Cs2Cr2P2O7 (Imm2)

The starting structure is that of Cs2Al2As2O7 (Imm2), with Al replaced by Cr, and As replaced by P.

VASP relaxed the atoms and the lattice in PBE+U, with PBE PAW potentials (O, P, Cr_pv, Cs_sv), a 520 eV cutoff, Gaussian smearing of 0.05 eV, U = 3.7 eV on Cr d and 5×5×5 k-points along the computed cell's own vectors. r2SCAN was run once at that geometry, with no U, from the same starting spins. Its potential for Cr has the 3p shell in the core. The spins are collinear and spin–orbit coupling is left out, so no moment has an orbital part. An atom's moment is the part within a sphere round it, so the atoms' moments needn't add up to the cell's. In a test, such moments on V to Ni lay typically 0.2 to 0.4 μB from measured ordered moments. In a test, a search of spin orders like the one below ended with antiparallel spins for three in four known antiferromagnets, and with parallel ones for seven in eight ferromagnets.

Computing times, on virtual CPUs of a shared Intel Xeon server
Method | k-points | Work | Runs | Total CPU time
PBE+U (VASP) | 5×5×5 | 1 cell of 13 atoms, relaxed | 12 | 4.2 h
r2SCAN (VASP) | 5×5×5 | 1 cell of 13 atoms, fixed geometry | 1 | 37 min
A total includes any relaxation, mostly from another method's geometry, and further runs for band edges, spin states, other properties or references, whose cells and meshes can differ.

The PBE+U formation energy is against the pure elements, each relaxed by the same method but with no U on Cr. It includes the fitted corrections of Wang et al. (2021) that the Materials Project uses: −0.687 eV for each O and −1.999 eV for each Cr. In a test on known compounds, such values lay typically 0.05 eV per atom from measured enthalpies, and over 0.18 in one case of ten. It doesn't show whether the crystal is stable against other compounds.

Net spin moment of the 13-atom cell: PBE+U gives 6.00 μB, r2SCAN gives 6.00 μB
Formation energy: PBE+U gives −2.106 eV/atom
Volume: PBE+U gives 20.56 Å³ per atom

In PBE+U the state given has parallel spins, and a gap at the computed k-points. Its spins started with sizes of 4 μB on Cr. The crystal was first relaxed from a start with parallel spins, and two other patterns of signs were then tried at that geometry. The first state is the one given. The nearest other had antiparallel spins that cancel, and lay 62 meV per atom of Cr above it. An order that wasn't tried may lie lower. The relaxation kept the symmetry of the atoms and their starting spins. Any distortions of under 0.02 Å were then averaged out.

The crystal is orthorhombic, Imm2 (No. 44), with a = 5.368 Å, b = 10.614 Å, c = 9.384 Å. These and the sites are of the conventional cell, and the computed one has 13 atoms.

Element | Site | Position | Spin moment in PBE+U (μB) | Spin moment in r2SCAN (μB)
O | 8e | 0.2356, 0.2325, 0.4793 | −0.01 | 0.00
O | 2a | 0, 0, 0.0198 | −0.11 | −0.13
O | 4d | 0, 0.1483, 0.2710 | −0.02 | −0.01
P | 4d | 0, 0.2692, 0.3786 | 0.01 | 0.01
Cr | 4d | 0, 0.1699, 0.0668 | 2.97 | 2.91
Cs | 2a | 0, 0, 0.6864 | 0.00 | 0.00
Cs | 2b | 1/2, 0, 0.3133 | 0.00 | 0.00